Relaxed structures: NaTaO3

The crystal structure of NaTaO3 at 8 GPa was changed from Pm-3m to Pna21 or P4/mbm. The composition was held, and the atoms and the lattice relaxed at 8 GPa within each structure's symmetry.

NaTaO3 (Pm-3m), at 8 GPa, relaxed in LDA:
{"group": "Pm-3m", "cell": {"a": 3.871}, "sites": [["Na", "1a", 0, 0, 0], ["O", "3c", 0, 0.5, 0.5], ["Ta", "1b", 0.5, 0.5, 0.5]]}

NaTaO3 (Pnma), at 8 GPa, relaxed in LDA:
{"group": "Pnma", "cell": {"a": 5.396, "b": 7.555, "c": 5.271}, "sites": [["Na", "4c", 0.042, 0.75, 0.0092], ["O", "4c", 0.0235, 0.25, 0.4105], ["O", "8d", 0.2026, 0.0463, 0.7998], ["Ta", "4b", 0, 0, 0.5]]}

NaTaO3 (P4/mbm), at 8 GPa, relaxed in LDA:
{"group": "P4/mbm", "cell": {"a": 5.311, "c": 3.893}, "sites": [["Na", "2c", 0, 0.5, 0.5], ["O", "2b", 0, 0, 0.5], ["O", "4g", 0.1818, 0.3182, 0], ["Ta", "2a", 0, 0, 0]]}
